Relaxed structures: SbAs7

One point defect at a time was put into SbAs7: As vacancy (site 4 of 7); Sb-on-As antisite (site 5 of 7). The perfect cell has 64 atoms. Its lattice was held, and the atoms relaxed.

A neutral As vacancy (site 4 of 7) in SbAs7 (Pm), 64-atom cell, relaxed in PBE+D3(BJ):
63
Lattice="-4.4462 -7.7026 -6.8398 4.4462 -7.7026 6.8398 -8.9067 0 6.8478" pbc="T T T"
As -3.305 -9.641 -2.331
As -6.696 -7.703 -2.316
As -3.305 -5.764 -2.331
As -2.211 -11.598 -1.073
As -5.557 -9.613 -1.078
As -2.199 -7.703 -1.069
As -5.557 -5.792 -1.078
As -2.211 -3.807 -1.073
As -8.998 -7.703 -1.029
Sb -1.098 -9.684 1.018
Sb -7.783 -9.63 1.012
Sb -7.783 -5.775 1.012
Sb -1.098 -5.721 1.018
As -4.444 -11.564 1.102
As -11.202 -7.703 1.063
As -4.435 -7.703 1.107
As -4.444 -3.841 1.102
Sb -1.002 -13.818 1.153
Sb -1.002 -1.587 1.153
As -3.394 -13.493 2.386
As -6.588 -11.556 2.442
As -10.135 -9.555 2.368
As -3.407 -9.644 2.401
As -6.583 -7.703 2.442
As 0.076 -7.703 2.431
As -10.135 -5.85 2.368
As -3.407 -5.761 2.401
As -6.588 -3.849 2.442
As -3.394 -1.913 2.386
As 0.073 -11.663 2.465
As 0.073 -3.742 2.465
As 1.078 -9.656 4.414
As 1.078 -5.749 4.414
As -5.582 -13.487 4.456
As -2.224 -11.574 4.486
As -8.909 -11.549 4.468
As -5.569 -9.634 4.456
As -8.892 -7.703 4.496
As -2.226 -7.703 4.47
As -5.569 -5.771 4.456
As -8.909 -3.856 4.468
As -2.224 -3.831 4.486
As -5.582 -1.918 4.456
As -7.815 -13.475 5.718
As -4.469 -11.566 5.718
As -7.777 -9.64 5.736
As -1.108 -9.632 5.722
As -4.457 -7.703 5.717
As 2.202 -7.703 5.653
As -7.777 -5.765 5.736
As -1.108 -5.773 5.722
As -4.469 -3.839 5.718
As -7.815 -1.93 5.718
Sb -3.353 -9.631 7.839
Sb -3.353 -5.774 7.839
As -6.695 -7.703 7.943
As -0.013 -7.703 7.942
As -6.713 -11.601 7.952
As -6.713 -3.804 7.952
As -5.665 -9.648 9.233
As -5.665 -5.757 9.233
As -2.149 -7.703 9.279
As -4.471 -7.703 11.274

A neutral Sb-on-As antisite (site 5 of 7) in SbAs7 (Pm), 64-atom cell, relaxed in PBE+D3(BJ):
64
Lattice="-4.4462 -7.7026 -6.8398 4.4462 -7.7026 6.8398 -8.9067 0 6.8478" pbc="T T T"
As -4.383 -7.719 -4.398
As -3.346 -9.633 -2.383
As -6.67 -7.705 -2.357
As -3.36 -5.777 -2.372
As -2.23 -11.555 -1.119
As -5.55 -9.63 -1.099
As -8.905 -7.699 -1.113
As -2.235 -7.707 -1.12
As -5.561 -5.777 -1.102
As -2.235 -3.847 -1.12
Sb -1.115 -13.48 1.002
Sb -7.791 -9.631 1.007
Sb -1.131 -9.619 1.001
Sb -7.691 -5.777 0.961
Sb -1.12 -5.777 1.005
Sb -1.131 -1.935 1.001
As -4.46 -11.556 1.112
As -11.181 -7.804 1.07
As -4.447 -7.711 1.114
As -4.447 -3.842 1.114
As -3.417 -13.48 2.406
As 0.064 -11.537 2.441
As -10.1 -9.66 2.406
As -3.419 -9.633 2.411
As -6.578 -7.711 2.449
As 0.076 -7.698 2.448
As -3.416 -5.777 2.41
As 0.076 -3.856 2.448
As -6.578 -3.842 2.449
As -3.419 -1.921 2.411
As -6.595 -11.554 2.452
Sb -10.083 -5.777 2.473
As -5.573 -13.48 4.463
As -8.893 -11.56 4.495
As -2.224 -11.551 4.482
As -5.574 -9.633 4.468
As 1.1 -9.623 4.457
As -8.893 -7.714 4.507
As -2.222 -7.701 4.484
As -5.574 -5.777 4.462
As 1.101 -5.777 4.457
As -2.222 -3.853 4.484
As -8.893 -3.84 4.507
As -5.574 -1.92 4.468
As -4.459 -11.558 5.727
As -1.104 -9.627 5.741
As -4.46 -7.702 5.725
As 2.216 -7.702 5.721
As -7.779 -5.777 5.749
As -1.105 -5.777 5.741
As -4.46 -3.852 5.725
As -7.776 -13.48 5.751
As -7.772 -9.646 5.759
As -7.772 -1.908 5.759
Sb -3.345 -9.625 7.846
Sb -3.346 -5.777 7.847
As -6.735 -11.453 7.91
As -6.692 -7.683 7.955
As -0.013 -7.701 7.951
As -6.692 -3.871 7.955
As -5.653 -9.597 9.246
As -2.149 -7.702 9.291
As -5.646 -5.777 9.256
As -4.447 -7.697 11.335
